Relaxed structures: BaTiO3

A uniaxial stress strained BaTiO3 along [111]. Positive strain is tensile. The atoms and the rest of the lattice relaxed, so that the only stress is the imposed one.

BaTiO3 (Pm-3m), -3% uniaxial strain along [111], relaxed in PBEsol (ABINIT):
{"group": "R-3m", "cell": {"a": 5.656, "c": 6.674}, "sites": [["Ba", "3b", 0, 0, 0.5], ["O", "9d", 0, 0.5, 0.5], ["Ti", "3a", 0, 0, 0]]}

BaTiO3 (Pm-3m), -1.5% uniaxial strain along [111], relaxed in PBEsol (ABINIT):
{"group": "R-3m", "cell": {"a": 5.637, "c": 6.778}, "sites": [["Ba", "3b", 0, 0, 0.5], ["O", "9d", 0, 0.5, 0.5], ["Ti", "3a", 0, 0, 0]]}

BaTiO3 (Pm-3m), +1.5% uniaxial strain along [111], relaxed in PBEsol (ABINIT):
{"group": "R-3m", "cell": {"a": 5.601, "c": 6.984}, "sites": [["Ba", "3b", 0, 0, 0.5], ["O", "9d", 0, 0.5, 0.5], ["Ti", "3a", 0, 0, 0]]}

BaTiO3 (Pm-3m), +3% uniaxial strain along [111], relaxed in PBEsol (ABINIT):
{"group": "R-3m", "cell": {"a": 5.584, "c": 7.087}, "sites": [["Ba", "3b", 0, 0, 0.5], ["O", "9d", 0, 0.5, 0.5], ["Ti", "3a", 0, 0, 0]]}

BaTiO3 (Pm-3m), +3% uniaxial strain along [111], other dimensions held, relaxed in PBEsol (ABINIT):
{"group": "R-3m", "cell": {"a": 5.618, "c": 7.087}, "sites": [["Ba", "3b", 0, 0, 0.5], ["O", "9d", 0, 0.5, 0.5], ["Ti", "3a", 0, 0, 0]]}
